Relaxed structures: Mo3CrN4

One point defect at a time was put into Mo3CrN4: Cr vacancy; Mo vacancy (site 1 of 2); H interstitial. The perfect cell has 32 atoms. Its lattice was held, and the atoms relaxed.

A neutral Cr vacancy in Mo3CrN4 (P-6m2), 32-atom cell, relaxed in PBEsol:
{"group": "P-6m2", "cell": {"a": 5.578, "c": 11.079}, "sites": [["Cr", "3j", 0.1647, 0.3294, 0], ["Mo", "1f", "2/3", "1/3", 0.5], ["Mo", "2i", "2/3", "1/3", 0.2255], ["Mo", "3k", 0.1675, 0.335, 0.5], ["Mo", "6n", 0.1691, 0.3383, 0.2415], ["N", "2g", 0, 0, 0.3758], ["N", "2h", "1/3", "2/3", 0.1085], ["N", "6n", 0, 0.5, 0.3773], ["N", "6n", 0.3263, 0.1631, 0.1156]]}

A neutral Mo vacancy (site 1 of 2) in Mo3CrN4 (P-6m2), 32-atom cell, relaxed in PBEsol:
{"group": "P-6m2", "cell": {"a": 5.578, "c": 11.079}, "sites": [["Cr", "1a", 0, 0, 0], ["Cr", "3j", 0.0021, 0.5011, 0], ["Mo", "2g", 0, 0, 0.2553], ["Mo", "3k", 0.5012, 0.0024, 0.5], ["Mo", "6n", 0, 0.5, 0.2441], ["N", "2h", "1/3", "2/3", 0.3796], ["N", "2i", "2/3", "1/3", 0.1128], ["N", "6n", 0.1666, 0.3333, 0.1113], ["N", "6n", 0.3336, 0.1668, 0.3727]]}

A neutral H interstitial in Mo3CrN4 (P-6m2), 32-atom cell, relaxed in PBEsol:
{"group": "P-6m2", "cell": {"a": 5.578, "c": 11.079}, "sites": [["Cr", "1f", "2/3", "1/3", 0.5], ["Cr", "3k", 0.1724, 0.3448, 0.5], ["H", "1b", 0, 0, 0.5], ["Mo", "1e", "2/3", "1/3", 0], ["Mo", "2i", "2/3", "1/3", 0.258], ["Mo", "3j", 0.1669, 0.3337, 0], ["Mo", "6n", 0.1663, 0.3327, 0.2579], ["N", "2g", 0, 0, 0.1238], ["N", "2h", "1/3", "2/3", 0.3869], ["N", "6n", 0.0004, 0.5002, 0.1232], ["N", "6n", 0.3387, 0.1694, 0.3849]]}
